FeCuAl (P4/nmm)

The starting structure is a calculated one from the Alexandria database (agm005662437).

How was it computed?
Structure relaxed by r2SCAN in our DFT code. Also run on that structure: the hybrid HSE06 (our DFT code). Relaxed separately: PBEsol (our DFT code) and the machine-learned potential PET-OMat-S.

Computing times, on virtual CPUs of a shared AMD EPYC server
Method | k-points | One run
r2SCAN (our DFT code) | 12×12×4 | 77 s on 1 CPU
r2SCAN (VASP) | 12×12×4 | not given
PBEsol (our DFT code) | 12×12×4 | 49 s on 1 CPU
r2SCAN+SOC (VASP) | 12×12×4 | not given
SCAN+rVV10 (VASP) | 12×12×4 | not given
r2SCAN (our DFT code, second run) | 12×12×4 | 41 s on 1 CPU
HSE06 (our DFT code) | 11×11×4 | 57 s on 8 CPUs
PET-OMat-S | n/a | under 1 s on 1 CPU
PBEsol+DMFT (w2dynamics) | 12×12×4 | not given
One run is the wall time to compute the 6-atom cell from scratch, at fixed geometry with those k-points, plus any analysis of its bands, orbitals and charges, which differs between methods. DMFT's k-points and times are for primitive cells, which can have fewer atoms, and one run covers its bands and all the iterations of its loop.

r2SCAN tends to overstate a metal's moments. HSE06 tends to make a metal's bands too wide and its moments too large, so a GGA is often nearer to measurement. The density of states is a broadened average over interpolated bands, and can be 20% or more from the value at the Fermi level itself. The spins were started parallel, and another order may lie lower.

Where are the atoms?
The crystal is tetragonal (P4/nmm). Its primitive cell in POSCAR format:
FeCuAl
1.0
2.9766 0 0
0 2.9766 0
0 0 8.3548
Al Fe Cu
2 2 2
Direct
0.5 0 0.7515
0 0.5 0.2485
0.5 0 0.0726
0 0.5 0.9274
0.5 0 0.4171
0 0.5 0.5829

What does the calculation predict?
Property | r2SCAN | HSE06 | PBEsol | PET-OMat-S
Formation energy (eV/atom) | −0.207 | n/a | −0.227 | −0.227
Spin moment per atom (μB) | 0.78 | 0.86 | 0.62 | n/a
Volume per atom (Å³) | 12.34 | n/a | 11.93 | 12.33
Bulk modulus (GPa) | n/a | n/a | 150 | 127
Density of states at E_F (states/eV per atom) | 0.42 | 0.26 | 0.47 | n/a
Shear modulus (GPa) | n/a | n/a | 70 | 62
Highest phonon at Γ (cm⁻¹) | n/a | n/a | 328 | 316

It has no band gap in r2SCAN. It has none in HSE06 either. The force field EAM has no result, as it relaxes the parent to another structure. Dynamical mean-field theory (PBEsol+DMFT in w2dynamics; U = 6.6 eV and J = 0.82 eV on Fe d) describes the paramagnet at 600 K. Such results depend on U and J. The paramagnet is a metal whose quasiparticles are damped, so its mass enhancement is rough. It has a mass enhancement of 3.1 and unscreened d moments of up to 1.3 μB.

What is known of its stability?
At 0 K, PBEsol finds no imaginary vibration at the zone centre.